Relaxed structures: Fe3Co2Ni

The amount of Cu in strained Fe3Co2Ni was varied, by putting it in place of one Fe atom (8-fold site) in cells of 24 and 12 atoms. In each cell the atoms and the lattice normal to the strained plane relaxed.

Fe3Co2Ni (P4/mmm), under -3% of biaxial strain in the (001) plane, spin-polarized, relaxed in PBE (VASP) (doubtful):
{"group": "P4/mmm", "cell": {"a": 2.78, "c": 8.936}, "sites": [["Co", "2h", 0.5, 0.5, 0.3372], ["Fe", "1b", 0, 0, 0.5], ["Fe", "2g", 0, 0, 0.1721], ["Ni", "1c", 0.5, 0.5, 0]]}

Fe3Co2Ni (P4/mmm), under -3% of biaxial strain in the (001) plane, spin-polarized, relaxed in r2SCAN (VASP):
{"group": "P4/mmm", "cell": {"a": 2.78, "c": 8.804}, "sites": [["Co", "2h", 0.5, 0.5, 0.3344], ["Fe", "1b", 0, 0, 0.5], ["Fe", "2g", 0, 0, 0.1715], ["Ni", "1c", 0.5, 0.5, 0]]}

Cu substituting for Fe (8-fold site) in Fe3Co2Ni (P4/mmm), under -3% of biaxial strain in the (001) plane, 8.33% Cu, spin-polarized, relaxed in PBE (VASP):
{"group": "I4/mmm", "cell": {"a": 5.56, "c": 17.772}, "sites": [["Co", "16m", 0.247, 0.247, 0.0837], ["Cu", "2b", 0, 0, 0.5], ["Fe", "2a", 0, 0, 0], ["Fe", "4c", 0, 0.5, 0], ["Fe", "4e", 0, 0, 0.1641], ["Fe", "4e", 0, 0, 0.3368], ["Fe", "8g", 0, 0.5, 0.1643], ["Ni", "8f", 0.25, 0.25, 0.25]]}

Cu substituting for Fe (8-fold site) in Fe3Co2Ni (P4/mmm), under -3% of biaxial strain in the (001) plane, 16.7% Cu, spin-polarized, relaxed in PBE (VASP) (doubtful):
{"group": "I4/mmm", "cell": {"a": 3.931, "c": 17.682}, "sites": [["Co", "8g", 0, 0.5, 0.0859], ["Cu", "2a", 0, 0, 0], ["Fe", "2b", 0, 0, 0.5], ["Fe", "4e", 0, 0, 0.1628], ["Fe", "4e", 0, 0, 0.3351], ["Ni", "4d", 0, 0.5, 0.25]]}

Cu substituting for Fe (8-fold site) in Fe3Co2Ni (P4/mmm), under -3% of biaxial strain in the (001) plane, 16.7% Cu, spin-polarized, relaxed in r2SCAN (VASP):
{"group": "I4/mmm", "cell": {"a": 3.931, "c": 17.362}, "sites": [["Co", "8g", 0, 0.5, 0.0867], ["Cu", "2a", 0, 0, 0], ["Fe", "2b", 0, 0, 0.5], ["Fe", "4e", 0, 0, 0.1627], ["Fe", "4e", 0, 0, 0.3349], ["Ni", "4d", 0, 0.5, 0.25]]}
